Relaxed structures: Sn2HfTiO6

In Sn2HfTiO6, every Sn atom was replaced by Mg, Ge or Sr. Each began in the structure of Sn2HfTiO6, and the atoms and the lattice relaxed within its symmetry.

Ge2HfTiO6 (Amm2), held on the lattice of Sn2HfTiO6, relaxed in PBEsol (VASP):
{"group": "Amm2", "cell": {"a": 7.823, "b": 5.735, "c": 5.927}, "sites": [["Ge", "4c", 0.2615, 0, 0.1137], ["Hf", "2a", 0, 0, 0.5066], ["O", "4c", 0.262, 0, 0.4356], ["O", "4d", 0, 0.229, 0.2153], ["O", "4e", 0.5, 0.2381, 0.1992], ["Ti", "2b", 0.5, 0, 0.5256]]}
